Relaxed structures: MgRuAs

One point defect at a time was put into MgRuAs: As vacancy; Ru vacancy; Mg-on-Ru antisite. The perfect cell has 24 atoms. Its lattice was held, and the atoms relaxed.

MgRuAs (Pnma), relaxed in r2SCAN:
{"group": "Pnma", "cell": {"a": 6.637, "b": 4.058, "c": 7.176}, "sites": [["As", "4c", 0.2095, 0.75, 0.3638], ["Mg", "4c", 0.0158, 0.25, 0.1664], ["Ru", "4c", 0.1517, 0.25, 0.5422]]}

MgRuAs (Pnma), relaxed in PBEsol:
{"group": "Pnma", "cell": {"a": 6.606, "b": 4.053, "c": 7.146}, "sites": [["As", "4c", 0.2098, 0.75, 0.3637], ["Mg", "4c", 0.0145, 0.25, 0.1671], ["Ru", "4c", 0.1508, 0.25, 0.5425]]}

A neutral As vacancy in MgRuAs (Pnma), 24-atom cell, relaxed in r2SCAN:
23
Lattice="-6.6368 4.0582 0 6.6368 4.0582 0 0 -4.0582 -7.1756" pbc="T T T"
Ru -2.404 1.015 -6.984
Ru 4.216 1.015 -6.868
As -4.713 1.015 -6.217
As 1.822 1.015 -6.083
Mg -0.418 -0.592 -5.759
Mg -0.418 2.621 -5.759
As 5.426 1.015 -4.831
Mg 3.164 2.983 -4.7
Mg -3.473 3.104 -4.7
Ru 1.156 5.073 -3.954
Ru 0.93 1.015 -3.738
Mg -1.921 1.015 -3.509
Ru 5.65 2.656 -3.142
Ru -0.987 3.431 -3.142
As -5.268 2.999 -2.553
As 1.369 3.088 -2.553
Mg 3.331 1.015 -2.37
Mg 0.064 1.015 -1.055
Mg 0.098 5.073 -1.118
As -2.051 2.998 -1.006
As 4.586 3.09 -1.006
Ru -4.384 3 -0.248
Ru 2.252 3.087 -0.248

A neutral As vacancy in MgRuAs (Pnma), 24-atom cell, relaxed in PBEsol:
23
Lattice="-6.6061 4.0529 0 6.6061 4.0529 0 0 -4.0529 -7.1461" pbc="T T T"
Ru -2.403 1.013 -6.98
Ru 4.189 1.013 -6.842
As -4.697 1.013 -6.194
As 1.822 1.013 -6.041
Mg -0.413 -0.588 -5.735
Mg -0.413 2.614 -5.735
As 5.416 1.013 -4.818
Mg 3.184 2.998 -4.706
Mg -3.422 3.082 -4.706
Ru 1.16 5.066 -3.934
Ru 0.899 1.013 -3.72
Mg -1.978 1.013 -3.385
Ru 5.631 2.653 -3.129
Ru -0.976 3.426 -3.129
As -5.231 2.996 -2.549
As 1.375 3.084 -2.549
Mg 3.316 1.013 -2.392
Mg 0.102 5.066 -1.113
Mg 0.071 1.013 -1.037
As -2.053 2.989 -1.01
As 4.553 3.09 -1.01
Ru -4.374 2.991 -0.247
Ru 2.232 3.088 -0.247

A neutral Ru vacancy in MgRuAs (Pnma), 24-atom cell, relaxed in r2SCAN:
23
Lattice="-6.6368 4.0582 0 6.6368 4.0582 0 0 -4.0582 -7.1756" pbc="T T T"
Ru 4.288 1.015 -6.807
As -4.69 1.015 -6.333
As 1.876 1.015 -6.203
Mg -0.052 -1.091 -5.945
Mg -0.052 3.12 -5.945
Mg -3.44 3.023 -4.803
Mg 3.197 3.065 -4.803
As -1.433 1.015 -4.516
As 5.22 1.015 -4.533
Ru 1.056 5.073 -3.96
Ru 0.955 1.015 -3.929
Ru -1 -1.044 -3.277
Ru -1 3.073 -3.277
As 1.404 3.026 -2.658
As -5.232 3.061 -2.658
Mg -3.166 1.015 -2.357
Mg 3.376 1.015 -2.232
Mg 0.022 1.015 -1.255
Mg 0.083 5.073 -1.237
As 4.758 3.009 -0.911
As -1.878 3.078 -0.911
Ru -4.305 3.009 -0.344
Ru 2.332 3.078 -0.344

A neutral Ru vacancy in MgRuAs (Pnma), 24-atom cell, relaxed in PBEsol:
23
Lattice="-6.6061 4.0529 0 6.6061 4.0529 0 0 -4.0529 -7.1461" pbc="T T T"
Ru 4.276 1.013 -6.784
As -4.634 1.013 -6.286
As 1.873 1.013 -6.183
Mg -0.039 -1.092 -5.918
Mg -0.039 3.118 -5.918
Mg -3.421 3.035 -4.779
Mg 3.185 3.044 -4.779
As -1.434 1.013 -4.534
As 5.202 1.013 -4.511
Ru 0.942 1.013 -3.916
Ru 1.044 5.066 -3.94
Ru -1.001 -1.03 -3.266
Ru -1.001 3.057 -3.266
As 1.389 3.023 -2.641
As -5.218 3.056 -2.641
Mg -3.154 1.013 -2.349
Mg 3.35 1.013 -2.235
Mg 0.027 1.013 -1.242
Mg 0.074 5.066 -1.229
As 4.728 3.002 -0.906
As -1.878 3.078 -0.906
Ru -4.287 3.01 -0.341
Ru 2.319 3.069 -0.341

A neutral Mg-on-Ru antisite in MgRuAs (Pnma), 24-atom cell, relaxed in r2SCAN:
24
Lattice="-6.6368 4.0582 0 6.6368 4.0582 0 0 -4.0582 -7.1756" pbc="T T T"
Mg -2.409 1.015 -6.769
Ru 4.319 1.015 -6.839
As 1.914 1.015 -6.286
As -4.9 1.015 -6.193
Mg -0.048 -1.037 -5.937
Mg -0.048 3.066 -5.937
Mg 3.142 2.986 -4.767
Mg -3.495 3.102 -4.767
As 5.234 1.015 -4.568
As -1.432 1.015 -4.419
Ru 1.003 1.015 -3.974
Ru 1.026 5.073 -3.871
Ru -0.989 -1.049 -3.289
Ru -0.989 3.078 -3.289
As 1.412 3.017 -2.642
As -5.224 3.071 -2.642
Mg 3.412 1.015 -2.419
Mg -3.257 1.015 -2.327
Mg 0.107 1.015 -1.258
Mg 0.136 5.073 -1.273
As -1.832 3.009 -0.988
As 4.805 3.078 -0.988
Ru 2.375 2.969 -0.332
Ru -4.262 3.119 -0.332

A neutral Mg-on-Ru antisite in MgRuAs (Pnma), 24-atom cell, relaxed in PBEsol:
24
Lattice="-6.6061 4.0529 0 6.6061 4.0529 0 0 -4.0529 -7.1461" pbc="T T T"
Ru 4.301 1.013 -6.82
Mg -2.385 1.013 -6.736
As 1.911 1.013 -6.259
As -4.883 1.013 -6.172
Mg -0.045 -1.022 -5.911
Mg -0.045 3.048 -5.911
Mg 3.138 2.988 -4.749
Mg -3.468 3.091 -4.749
As 5.217 1.013 -4.559
As -1.428 1.013 -4.384
Ru 0.994 1.013 -3.954
Ru 1.019 5.066 -3.856
Ru -0.978 -1.052 -3.274
Ru -0.978 3.078 -3.274
As 1.405 3.012 -2.628
As -5.201 3.067 -2.628
Mg 3.396 1.013 -2.409
Mg -3.263 1.013 -2.309
Mg 0.099 1.013 -1.258
Mg 0.126 5.066 -1.267
As -1.831 2.999 -0.993
As 4.775 3.08 -0.993
Ru 2.364 2.968 -0.33
Ru -4.242 3.112 -0.33
